Relaxed structures: FeCoNi2

One point defect at a time was put into FeCoNi2: Fe vacancy; Fe-on-Co antisite. The perfect cell has 36 atoms. Its lattice was held, and the atoms relaxed.

FeCoNi2 (P-3m1), spin-polarized, relaxed in r2SCAN:
{"group": "P-3m1", "cell": {"a": 2.488, "c": 8.127}, "sites": [["Co", "1b", 0, 0, 0.5], ["Fe", "1a", 0, 0, 0], ["Ni", "2d", "1/3", "2/3", 0.7478]]}

A neutral Fe vacancy in FeCoNi2 (P-3m1), 36-atom cell, spin-polarized, relaxed in r2SCAN:
{"group": "R-3m", "cell": {"a": 7.463, "c": 24.381}, "sites": [["Co", "3b", 0, 0, 0.5], ["Co", "6c", 0, 0, 0.1677], ["Co", "18g", 0, 0.3342, 0.5], ["Fe", "6c", 0, 0, 0.3342], ["Fe", "18f", 0, 0.3253, 0], ["Ni", "18h", 0.1091, 0.5545, 0.2489], ["Ni", "18h", 0.1096, 0.2192, 0.9166], ["Ni", "18h", 0.1099, 0.555, 0.917]]}

A neutral Fe vacancy in FeCoNi2 (P-3m1), 36-atom cell, spin-polarized, relaxed in PBEsol:
{"group": "R-3m", "cell": {"a": 7.38, "c": 24.204}, "sites": [["Co", "3b", 0, 0, 0.5], ["Co", "6c", 0, 0, 0.1671], ["Co", "18g", 0, 0.3342, 0.5], ["Fe", "6c", 0, 0, 0.3341], ["Fe", "18f", 0, 0.327, 0], ["Ni", "18h", 0.1097, 0.5548, 0.2492], ["Ni", "18h", 0.1099, 0.2197, 0.9168], ["Ni", "18h", 0.1107, 0.5554, 0.9167]]}

A neutral Fe-on-Co antisite in FeCoNi2 (P-3m1), 36-atom cell, spin-polarized, relaxed in r2SCAN:
{"group": "R-3m", "cell": {"a": 7.463, "c": 24.381}, "sites": [["Co", "6c", 0, 0, 0.1662], ["Co", "18g", 0, 0.3378, 0.5], ["Fe", "3a", 0, 0, 0], ["Fe", "3b", 0, 0, 0.5], ["Fe", "6c", 0, 0, 0.3334], ["Fe", "18f", 0, 0.3335, 0], ["Ni", "18h", 0.1101, 0.5551, 0.2493], ["Ni", "18h", 0.1107, 0.5554, 0.9158], ["Ni", "18h", 0.1109, 0.2219, 0.9163]]}

A neutral Fe-on-Co antisite in FeCoNi2 (P-3m1), 36-atom cell, spin-polarized, relaxed in PBEsol:
{"group": "R-3m", "cell": {"a": 7.38, "c": 24.204}, "sites": [["Co", "6c", 0, 0, 0.1664], ["Co", "18g", 0, 0.3354, 0.5], ["Fe", "3a", 0, 0, 0], ["Fe", "3b", 0, 0, 0.5], ["Fe", "6c", 0, 0, 0.3333], ["Fe", "18f", 0, 0.3335, 0], ["Ni", "18h", 0.1105, 0.5552, 0.2496], ["Ni", "18h", 0.111, 0.5555, 0.916], ["Ni", "18h", 0.1111, 0.2221, 0.9163]]}
